Relaxed structures: MgZn2O3

In MgZn2O3, one Mg atom in 4 was replaced by Sb or La. All runs used one cell of 24 atoms, in which the atoms and the lattice relaxed.

MgZn2O3 (P21), relaxed in PBE (VASP):
{"group": "P2_1", "cell": {"a": 3.296, "b": 5.266, "c": 8.677, "beta": 100.95}, "sites": [["Mg", "2a", 0.2225, 0.9976, 0.4451], ["O", "2a", 0.112, 0.1182, 0.224], ["O", "2a", 0.2243, 0.6186, 0.4485], ["O", "2a", 0.4435, 0.1203, 0.8873], ["Zn", "2a", 0.1124, 0.5008, 0.2245], ["Zn", "2a", 0.4448, 0.5035, 0.8896]]}

Sb substituting for Mg in MgZn2O3 (P21), 1 in 4, relaxed in PBE (VASP):
24
Lattice="-3.318 0.03 5.4488 -3.3278 -0.0283 -5.4549 1.6635 -8.5267 -0.0456" pbc="T T T"
O -1.666 -6.641 -4.822
Sb -3.312 -3.655 -2.961
Zn -1.684 -6.72 -2.823
Zn -1.682 -0.86 -2.706
O -0.008 -7.499 -2.061
O -1.839 -4.731 -2.085
O -3.312 -7.573 -2.044
O -3.326 -1.938 -1.825
O 0 -3.873 -0.261
Zn -0.005 -1.852 -0.16
Mg -4.9 -4.754 -0.052
Zn -3.321 -7.612 -0.005
Zn 0.003 -7.589 -0.022
Mg -1.739 -4.767 -0.039
Zn -3.325 -1.939 0.274
O -1.657 -6.628 0.645
O -5.045 -0.988 0.718
O -1.61 -0.977 0.705
O -3.32 -3.882 0.845
Zn -1.63 -6.699 2.648
Zn -1.645 -0.868 2.73
Mg -3.319 -3.789 3.005
O -3.33 -1.794 3.254
O -1.474 -4.693 3.357

La substituting for Mg in MgZn2O3 (P21), 1 in 4, relaxed in PBE (VASP):
24
Lattice="-3.3844 0.022 5.3927 -3.3791 -0.0313 -5.3894 1.6788 -8.658 -0.0438" pbc="T T T"
O -1.704 -6.79 -4.74
Zn -1.671 -6.844 -2.721
La -3.398 -3.694 -2.711
Zn -1.643 -0.866 -2.67
O -1.576 -4.883 -2.079
O 0.016 -7.67 -2.018
O -3.409 -7.61 -2.028
O -3.382 -1.591 -1.877
Zn 0 -1.888 -0.151
Mg -5.1 -4.922 -0.069
Mg -1.681 -4.92 -0.081
Zn -3.404 -7.738 0.01
Zn 0.005 -7.749 0.018
Zn -3.38 -1.866 0.145
O -0.011 -3.914 0.405
O -3.389 -3.948 0.508
O -1.696 -6.778 0.621
O -5.126 -1.023 0.699
O -1.635 -1.029 0.712
Zn -1.729 -6.784 2.64
Mg -3.396 -3.888 2.584
Zn -1.736 -0.8 2.734
O -3.374 -1.966 3.224
O -1.833 -4.853 3.32
